Trigonal Ag8In3Sb from first principles

This crystal was derived from Cu8In3Sn (R3m) by replacing Cu by Ag, then replacing Sn by Sb.

The DFT code relaxed the cell in r2SCAN, with the DFT code's soft PAW datasets, plane waves to 500 eV, Gaussian smearing of 0.1 eV. A copy was also relaxed with PBEsol and the machine-learned potential PET-MAD-S 1.6.

Computing times, on virtual CPUs of a shared AMD EPYC server
Method | k-points | One run
r2SCAN | 7×7×7 | 2.9 min on 1 CPU
PBEsol | 7×7×7 | 1.8 min on 1 CPU
HSE06 | 7×7×7 | 96 s on 16 CPUs
HSEsol | 7×7×7 | 96 s on 16 CPUs
PET-MAD-S 1.6 | n/a | under 1 s on 1 CPU
One run is the wall time to compute the 12-atom cell from scratch, at fixed geometry with those k-points, plus any analysis of its bands, orbitals and charges, which differs between methods.

A machine-learned potential finds that this structure, once disturbed, distorts and gains at least 12 meV per atom. The density of states is a broadened average over interpolated bands, and can be 20% or more from the value at the Fermi level itself. A review of the runs doubts the density of states from PBEsol, r2SCAN, HSE06 and HSEsol, as the k-mesh, or the interpolation on it, may be too coarse.

The crystal is trigonal (R3m). Its primitive cell in fractional coordinates:
a, b, c = 5.549, 5.549, 9.645 Å; α, β, γ = 106.72°, 106.72°, 60°
Ag 0 0 0
Ag 0.5001 0.5001 0.5002
Ag 0.75 0.2487 0.7487
Ag 0.2487 0.75 0.7487
Ag 0.75 0.75 0.7487
Ag 0.2505 0.7512 0.2522
Ag 0.7512 0.2505 0.2522
Ag 0.2505 0.2505 0.2522
In 0.8124 0.8124 0.4373
In 0.3124 0.3124 0.9372
In 0.1887 0.1887 0.5661
Sb 0.6862 0.6862 0.0586

Property | Method and value
Formation energy (eV/atom) | r2SCAN gives 0.054, PBEsol gives 0.025, PET-MAD-S 1.6 gives 0.073
Volume per atom (Å³) | r2SCAN gives 20.22, PBEsol gives 19.50, PET-MAD-S 1.6 gives 20.29
Density of states within 0.4 eV of E_F (states/eV per atom) | r2SCAN gives 0.27, PBEsol gives 0.28

It has no band gap in r2SCAN. It has none in HSE06 or HSEsol either. With 9×9×9 k-points in place of 7×7×7, r2SCAN gives a density of states within 0.4 eV of E_F of 0.30 states/eV per atom.

At 0 K, PET-MAD-S 1.6 finds it unstable, with imaginary vibration at the zone centre (down to 44i cm⁻¹). In r2SCAN it is unstable against its elements.